Computed properties of Sc3B2Al3N8 (Pm)

This crystal was derived from In3Ga2Al3N8 (Pm; itself made from AlN by substitution) by replacing In by Sc, then replacing Ga by B.

We optimised the atoms and lattice with plane-wave r2SCAN in VASP, keeping the symmetry. We then ran the hybrid HSE06 (VASP) on the result. For comparison we relaxed it with PBEsol (Quantum ESPRESSO).

Computing times, on virtual CPUs of a shared Intel Xeon server
Method | k-points | One run
r2SCAN (VASP) | 4×7×3 | not given
PBEsol (Quantum ESPRESSO) | 4×7×3 | 2.3 min on 4 CPUs
mBJ (VASP) | 4×7×3 | not given
HSE06 (VASP) | 2×4×2 | not given
One run is the wall time to compute the 16-atom cell from scratch, at fixed geometry with those k-points, plus any analysis of its bands, orbitals and charges, which differs between methods.

A machine-learned potential finds that this structure, once disturbed, distorts and gains at least 109 meV per atom.

Property | r2SCAN | HSE06 | PBEsol
Band gap (eV) | 2.40 | 3.21 | 1.94
Formation energy (eV/atom) | −1.345 | n/a | −1.250
Volume per atom (Å³) | 10.75 | n/a | 10.61
Harmonic-mean electron mass (m_e) | 0.433 | n/a | 0.459
Harmonic-mean hole mass (m_e) | 1.39 | n/a | 1.39

In r2SCAN the gap is indirect; the valence edge is mainly N p.

At 0 K, the machine-learned potential PET-OMat-S finds it unstable, with imaginary vibration at the zone centre (down to 455i cm⁻¹).

The crystal is monoclinic (Pm). Its primitive cell in POSCAR format:
Sc3B2Al3N8
1.0
5.6054 0 0.003
0 3.1614 0
0.0064 0 9.7073
N Al B Sc
8 3 2 3
Direct
0.1765 0.5 0.4846
0.3389 0 0.1963
0.1439 0.5 0.9287
0.4139 0 0.6806
0.6344 0 0.448
0.8027 0.5 0.1837
0.6825 0 0.9112
0.7952 0.5 0.7003
0.6514 0 0.2482
0.8058 0.5 0.5122
0.8286 0.5 0.9784
0.3946 0 0.5289
0.6661 0 0.754
0.1565 0.5 0.2663
0.1733 0.5 0.7124
0.3357 0 0.9861

Al has 4 N at 1.82 to 2.09 Å; B has 4 N at 1.48 to 2.04 Å.